Ba4HfCr3O12 (Cmmm)

The starting structure is that of Sr4HfTi3O12 (Cmmm), with Ti replaced by Cr, and Sr replaced by Ba.

Method
VASP relaxed the atoms and the lattice in PBE+U, with PBE PAW potentials (O, Cr_pv, Ba_sv_GW, Hf_pv), a 520 eV cutoff, Gaussian smearing of 0.05 eV, U = 3.7 eV on Cr d and 3×3×6 k-points along the computed cell's own vectors. r2SCAN was run once at that geometry, with no U, from the same starting spins. Its potential for Cr has the 3p shell in the core. The spins are collinear and spin–orbit coupling is left out, so no moment has an orbital part. An atom's moment is the part within a sphere round it, so the atoms' moments needn't add up to the cell's. In a test, such moments on V to Ni lay typically 0.2 to 0.4 μB from measured ordered moments. In a test, a search of spin orders like the one below ended with antiparallel spins for three in four known antiferromagnets, and with parallel ones for seven in eight ferromagnets.

Computing times, on virtual CPUs of a shared server
Method | k-points | Work | Runs | Total CPU time
PBE+U (VASP) | 3×3×6 | 1 cell of 20 atoms, relaxed | 8 | 9.3 h
r2SCAN (VASP) | 3×3×6 | 1 cell of 20 atoms, fixed geometry | 1 | 59 min
A total includes any relaxation, mostly from another method's geometry, and further runs for band edges, spin states, other properties or references, whose cells and meshes can differ.

A machine-learned potential finds that the relaxed structure, once disturbed, distorts and gains about 11 meV per atom or more. In a metal, r2SCAN tends to overstate moments. The PBE+U formation energy is against the pure elements, each relaxed by the same method but with no U on Cr. It includes the fitted corrections of Wang et al. (2021) that the Materials Project uses: −0.687 eV for each O and −1.999 eV for each Cr. In a test on known compounds, such values lay typically 0.05 eV per atom from measured enthalpies, and over 0.18 in one case of ten. It doesn't show whether the crystal is stable against other compounds.

Structure
The crystal is orthorhombic (Cmmm). Its 20-atom cell in POSCAR format:
Ba4HfCr3O12
1.0
3.9899 -8.0231 0
3.9899 8.0231 0
0 0 4.0988
O Cr Ba Hf
12 3 4 1
Direct
0.3715 0.6285 0
0.6285 0.3715 0
0.8692 0.1308 0
0.1308 0.8692 0
0.5 0 0
0.7386 0.7386 0
0 0.5 0
0.2614 0.2614 0
0.25 0.75 0.5
0.5 0.5 0.5
0.75 0.25 0.5
0 0 0.5
0.2507 0.7493 0
0.5 0.5 0
0.7493 0.2507 0
0.6131 0.8738 0.5
0.8738 0.6131 0.5
0.1262 0.3869 0.5
0.3869 0.1262 0.5
0 0 0

Spin moments in μB, in the same order of atoms:
PBE+U: −0.07 −0.07 −0.06 −0.06 −0.06 −0.07 −0.06 −0.07 0.01 −0.10 0.01 −0.01 2.14 2.24 2.14 0.00 0.00 0.00 0.00 0.00
r2SCAN: −0.07 −0.07 −0.04 −0.04 −0.06 −0.02 −0.06 −0.02 −0.02 −0.09 −0.02 0.00 2.10 2.18 2.10 0.00 0.00 0.00 0.00 0.02

Results
Property | Method and value
Net spin moment of the 20-atom cell | PBE+U gives 6.02 μB, r2SCAN gives 6.00 μB
Formation energy | PBE+U gives −2.837 eV/atom
Volume | PBE+U gives 13.12 Å³ per atom

In PBE+U the state given has parallel spins, and no gap or one of under 0.1 eV. Its spins started with sizes of 4 μB on Cr. The crystal was first relaxed from a start with parallel spins, and two other patterns of signs were then tried at that geometry. The first state is the one given. The nearest other had antiparallel spins that don't cancel, with a net moment of 2.03 μB for this cell, and lay within 1 meV per atom of Cr of it, above or below. So small a difference leaves the true order open. The relaxation kept the symmetry of the atoms and their starting spins. Any distortions of under 0.02 Å were then averaged out.